Crystal record: TaVMoCu (F-43m)

This crystal was derived from TaVMoRu (F-43m) by replacing Ru by Cu.

Method
The geometry is from r2SCAN (our DFT code, 500 eV cutoff) under symmetry constraints. Values from PBEsol (our DFT code) follow a separate relaxation.

Computing times, on virtual CPUs of a shared AMD EPYC server
Method | k-points | One run
r2SCAN (our DFT code) | 10×10×10 | 57 s on 1 CPU
PBEsol (our DFT code) | 10×10×10 | 38 s on 1 CPU
SCAN (GPAW) | 10×10×10 | not given
One run is the wall time to compute the 4-atom cell from scratch, at fixed geometry with those k-points, plus any analysis of its bands, orbitals and charges, which differs between methods.

r2SCAN tends to overstate a metal's moments. The plasma energy is the unscreened one, from the bands' slopes on the Fermi surface, which was sampled on a fine grid of its own, and not on the k-mesh. It is not the plasmon's energy, which is shifted by transitions between bands. Among metals that have been measured, Drude fits to optical data mostly come within 10% of such values for simple and noble metals. They are up to about 40% lower for transition metals and their compounds, and lower still for strongly correlated ones. Spin-orbit coupling can matter with Ta: in tests on metals with 5d elements, it lowered the plasma energy by 5% typically and 17% at most. The spins were started parallel, and another order may lie lower.

Structure
The crystal is cubic (F-43m). Its primitive cell in POSCAR format:
TaVMoCu
1.0
0 3.1004 3.1004
3.1004 0 3.1004
3.1004 3.1004 0
V Mo Cu Ta
1 1 1 1
Direct
0.5 0.5 0.5
0.75 0.75 0.75
0.25 0.25 0.25
0 0 0

Stability
At 0 K, PBEsol finds no imaginary vibration at the zone centre. In r2SCAN it is unstable against its elements.

Properties
Method | Formation energy (eV/atom) | Spin moment per atom (μB) | Volume per atom (Å³) | Drude plasma energy (mean over directions), in eV
r2SCAN | 0.096 | 0.26 | 14.90 | 3.31
PBEsol | 0.128 | 0.05 | 14.53 | 4.20

It has no band gap in r2SCAN, and the states at the Fermi level are mainly V d and Ta d. VdW-DF2 in the program VASP disagrees on the volume per atom, giving 16.04 Å³. All-electron PBEsol in the program Elk has no result, as it failed a test of convergence. The hybrid HSE06 in our DFT code has no result, as its electronic state failed the program's own checks.